Relaxed structures: Ti3Cu2Ga

In Ti3Cu2Ga, one Ga atom in 4 was replaced by Al or Hg. All runs used one cell of 24 atoms, in which the atoms and the lattice relaxed.

Ti3Cu2Ga (P4/mmm), relaxed in r2SCAN:
{"group": "P4/mmm", "cell": {"a": 2.795, "c": 11.145}, "sites": [["Cu", "2h", 0.5, 0.5, 0.1619], ["Ga", "1d", 0.5, 0.5, 0.5], ["Ti", "1a", 0, 0, 0], ["Ti", "2g", 0, 0, 0.3263]]}

Ti3Cu2Ga (P4/mmm), relaxed in PBEsol:
{"group": "P4/mmm", "cell": {"a": 2.769, "c": 11.11}, "sites": [["Cu", "2h", 0.5, 0.5, 0.1626], ["Ga", "1d", 0.5, 0.5, 0.5], ["Ti", "1a", 0, 0, 0], ["Ti", "2g", 0, 0, 0.3263]]}

Ti3Cu2Ga (P4/mmm), relaxed in r2SCAN+SOC:
{"group": "P4/mmm", "cell": {"a": 2.795, "c": 11.144}, "sites": [["Cu", "2h", 0.5, 0.5, 0.1619], ["Ga", "1d", 0.5, 0.5, 0.5], ["Ti", "1a", 0, 0, 0], ["Ti", "2g", 0, 0, 0.3263]]}

Al substituting for Ga in Ti3Cu2Ga (P4/mmm), 1 in 4, relaxed in r2SCAN:
{"group": "I4/mmm", "cell": {"a": 5.588, "c": 22.363}, "sites": [["Al", "2b", 0, 0, 0.5], ["Cu", "4e", 0, 0, 0.1695], ["Cu", "4e", 0, 0, 0.3309], ["Cu", "8g", 0, 0.5, 0.1692], ["Ga", "2a", 0, 0, 0], ["Ga", "4c", 0, 0.5, 0], ["Ti", "8f", 0.25, 0.25, 0.25], ["Ti", "16m", 0.2492, 0.2492, 0.0874]]}

Al substituting for Ga in Ti3Cu2Ga (P4/mmm), 1 in 4, relaxed in PBEsol:
{"group": "I4/mmm", "cell": {"a": 5.536, "c": 22.302}, "sites": [["Al", "2b", 0, 0, 0.5], ["Cu", "4e", 0, 0, 0.1692], ["Cu", "4e", 0, 0, 0.3312], ["Cu", "8g", 0, 0.5, 0.1688], ["Ga", "2a", 0, 0, 0], ["Ga", "4c", 0, 0.5, 0], ["Ti", "8f", 0.25, 0.25, 0.25], ["Ti", "16m", 0.2492, 0.2492, 0.0874]]}

Hg substituting for Ga in Ti3Cu2Ga (P4/mmm), 1 in 4, relaxed in r2SCAN:
{"group": "I4/mmm", "cell": {"a": 5.616, "c": 22.493}, "sites": [["Cu", "4e", 0, 0, 0.1703], ["Cu", "4e", 0, 0, 0.3308], ["Cu", "8g", 0, 0.5, 0.1701], ["Ga", "2a", 0, 0, 0], ["Ga", "4c", 0, 0.5, 0], ["Hg", "2b", 0, 0, 0.5], ["Ti", "8f", 0.25, 0.25, 0.25], ["Ti", "16m", 0.2465, 0.2465, 0.0893]]}

Hg substituting for Ga in Ti3Cu2Ga (P4/mmm), 1 in 4, relaxed in PBEsol:
{"group": "I4/mmm", "cell": {"a": 5.56, "c": 22.438}, "sites": [["Cu", "4e", 0, 0, 0.17], ["Cu", "4e", 0, 0, 0.3311], ["Cu", "8g", 0, 0.5, 0.1698], ["Ga", "2a", 0, 0, 0], ["Ga", "4c", 0, 0.5, 0], ["Hg", "2b", 0, 0, 0.5], ["Ti", "8f", 0.25, 0.25, 0.25], ["Ti", "16m", 0.2466, 0.2466, 0.0894]]}

Hg substituting for Ga in Ti3Cu2Ga (P4/mmm), 1 in 4, relaxed in r2SCAN+SOC:
{"group": "I4/mmm", "cell": {"a": 5.611, "c": 22.503}, "sites": [["Cu", "4e", 0, 0, 0.1702], ["Cu", "4e", 0, 0, 0.3308], ["Cu", "8g", 0, 0.5, 0.17], ["Ga", "2a", 0, 0, 0], ["Ga", "4c", 0, 0.5, 0], ["Hg", "2b", 0, 0, 0.5], ["Ti", "8f", 0.25, 0.25, 0.25], ["Ti", "16m", 0.2468, 0.2468, 0.0892]]}
